Relaxed structures: ZnTiBr6

In ZnTiBr6, every Ti atom was replaced by Zr or Sn. Each began in the structure of ZnTiBr6, and the atoms and the lattice relaxed within its symmetry.

ZnSnBr6 (R-3), held on the lattice of ZnTiBr6, relaxed in PBEsol (VASP):
{"group": "R-3", "cell": {"a": 6.37, "c": 17.276}, "sites": [["Br", "18f", 0.0032, 0.325, 0.2484], ["Sn", "3a", 0, 0, 0], ["Zn", "3b", 0, 0, 0.5]]}
